Relaxed structures: Fe3Al

In Fe3Al, every Al atom was replaced by Si, Ga or Ge. Each began in the structure of Fe3Al, and the atoms and the lattice relaxed within its symmetry.

Fe3Ge (Fm-3m), spin-polarized, relaxed in PBE (VASP):
{"group": "Fm-3m", "cell": {"a": 5.719}, "sites": [["Fe", "4a", 0, 0, 0], ["Fe", "8c", 0.25, 0.25, 0.25], ["Ge", "4b", 0, 0, 0.5]]}

Fe3Ga (Fm-3m), held on the lattice of Fe3Al, spin-polarized, relaxed in PBE (VASP):
{"group": "Fm-3m", "cell": {"a": 5.738}, "sites": [["Fe", "4a", 0, 0, 0], ["Fe", "8c", 0.25, 0.25, 0.25], ["Ga", "4b", 0, 0, 0.5]]}
